Relaxed structures: Sc6CdIn

In Sc6CdIn, one Sc atom in 18 (site 2 of 2) was replaced by Zr, Ta or W. All runs used one cell of 24 atoms, in which the atoms and the lattice relaxed.

Zr substituting for Sc (site 2 of 2) in Sc6CdIn (P-6m2), 1 in 18, relaxed in PBEsol:
24
Lattice="3.1682 -5.4875 5.1171 3.1473 5.4757 5.1174 -6.3157 0.0122 5.1174" pbc="T T T"
In -0.008 -0.008 0.028
Sc 0.004 -1.818 2.577
Sc -1.573 0.886 2.56
Sc 1.552 0.904 2.58
Sc 1.62 -2.732 5.131
Sc -3.19 -0.017 5.074
In -0.005 -0.003 5.117
Sc 1.556 2.76 5.109
Cd -3.168 -1.796 7.677
Sc -0.019 -1.805 7.674
Cd 3.173 -1.826 7.676
Sc -1.573 0.912 7.658
Sc 1.558 0.892 7.654
Cd 0.008 3.631 7.675
Sc -1.594 -2.76 10.201
Sc 1.612 -2.718 10.22
Sc -3.148 -0.02 10.243
In -0.011 -0.002 10.207
Sc -1.57 2.752 10.235
Sc 3.128 -0.012 10.268
Sc 1.538 2.722 10.278
Sc 0.041 -1.755 12.781
Sc -1.5 0.914 12.806
Zr 1.566 0.905 12.793

Ta substituting for Sc (site 2 of 2) in Sc6CdIn (P-6m2), 1 in 18, relaxed in PBEsol:
24
Lattice="3.1713 -5.4929 5.0885 3.1075 5.4572 5.0897 -6.2798 0.0374 5.0897" pbc="T T T"
In -0.012 -0.004 0.028
Sc -1.603 0.872 2.538
Sc 0.007 -1.824 2.576
Sc 1.54 0.918 2.583
Sc -3.229 -0.004 4.989
Sc 1.602 -2.712 5.133
In -0.022 -0.012 5.089
Sc 1.532 2.774 5.078
Ta -1.468 -4.509 7.634
Cd -3.16 -1.771 7.635
Sc -0.047 -1.823 7.64
Cd 3.182 -1.824 7.634
Sc -1.576 0.919 7.603
Sc 1.564 0.876 7.595
Cd -0.006 3.607 7.633
Sc -1.584 -2.801 10.086
Sc 1.623 -2.748 10.134
Sc -3.112 -0.021 10.191
In -0.01 -0.007 10.15
Sc -1.604 2.738 10.179
Sc 3.06 -0.006 10.271
Sc 1.489 2.664 10.279
Sc 0.117 -1.685 12.691
Sc -1.402 0.946 12.755

W substituting for Sc (site 2 of 2) in Sc6CdIn (P-6m2), 1 in 18, relaxed in PBEsol:
24
Lattice="3.1929 -5.5302 5.0677 3.0502 5.4525 5.0727 -6.2471 0.0847 5.0727" pbc="T T T"
In -0.034 -0.01 0.052
Sc -1.605 0.877 2.538
Sc 0.03 -1.83 2.582
Sc 1.539 0.955 2.577
Sc -3.27 0.002 4.917
Sc 1.563 -2.728 5.15
In -0.035 -0.017 5.071
Sc 1.483 2.785 5.062
W -1.3 -4.434 7.605
Sc -0.045 -1.824 7.604
Cd 3.197 -1.838 7.605
Cd -3.154 -1.716 7.605
Sc -1.573 0.945 7.56
Sc 1.594 0.86 7.565
Cd -0.015 3.583 7.609
Sc -1.588 -2.833 9.984
Sc 1.609 -2.808 10.06
In -0.028 -0.02 10.091
Sc -1.674 2.728 10.144
Sc -3.097 -0.019 10.152
Sc 2.993 -0.032 10.298
Sc 1.414 2.625 10.298
Sc 0.205 -1.618 12.634
Sc -1.306 0.998 12.721
